Relaxed structures: LiSn2Cl5

Biaxial strain was applied to LiSn2Cl5 in the (001) plane. Positive strain is tensile. Indices refer to the conventional cell of the ordered crystal (P1). The atoms and the rest of the lattice relaxed, so that the only stress is the imposed one.

LiSn2Cl5 (P1), +1% biaxial strain in the (001) plane, relaxed in PBEsol (VASP):
8
Lattice="2.3762 -5.0638 0.0543 6.5693 0.0022 -0.0062 1.6288 -0.7822 6.5331" pbc="T T T"
Cl 4.646 -4.409 0.885
Sn 3.35 -1.725 1.54
Cl 5.77 -0.719 2.234
Cl 2.68 -0.832 4.194
Sn 7.414 -4.782 4.861
Cl 6.136 -2.054 5.568
Cl 9.541 -3.729 6.475
Li 8.205 -0.876 6.481

LiSn2Cl5 (P1), +2% biaxial strain in the (001) plane, relaxed in PBEsol (VASP):
8
Lattice="2.3997 -5.114 0.1108 6.6344 0.0022 -0.0075 1.6438 -0.8615 6.5097" pbc="T T T"
Cl 4.678 -4.46 0.966
Sn 3.389 -1.731 1.521
Cl 5.808 -0.711 2.224
Cl 2.734 -0.951 4.193
Sn 7.479 -4.904 4.918
Cl 6.203 -2.123 5.528
Cl 9.642 -3.853 6.479
Li 8.277 -0.934 6.458

LiSn2Cl5 (P1), +3% biaxial strain in the (001) plane, relaxed in PBEsol (VASP):
8
Lattice="2.4232 -5.1641 0.1625 6.6994 0.0023 -0.0124 1.6552 -0.935 6.4772" pbc="T T T"
Cl 4.709 -4.518 1.041
Sn 3.429 -1.734 1.507
Cl 5.843 -0.702 2.208
Cl 2.783 -1.061 4.178
Sn 7.545 -5.017 4.969
Cl 6.266 -2.182 5.475
Li 8.344 -0.991 6.418
Cl 9.739 -3.973 6.464

LiSn2Cl5 (P1), +3% biaxial strain in the (001) plane, other dimensions held, relaxed in PBEsol (VASP):
8
Lattice="2.4232 -5.1641 0.0009 6.6994 0.0022 -0.0027 1.6647 -0.7255 6.5524" pbc="T T T"
Cl 4.72 -4.542 0.847
Sn 3.373 -1.764 1.443
Cl 5.841 -0.687 2.281
Cl 2.791 -0.811 4.233
Sn 7.521 -4.9 4.759
Cl 6.288 -1.99 5.599
Cl 3.103 -3.71 6.491
Li 8.369 -0.748 6.538
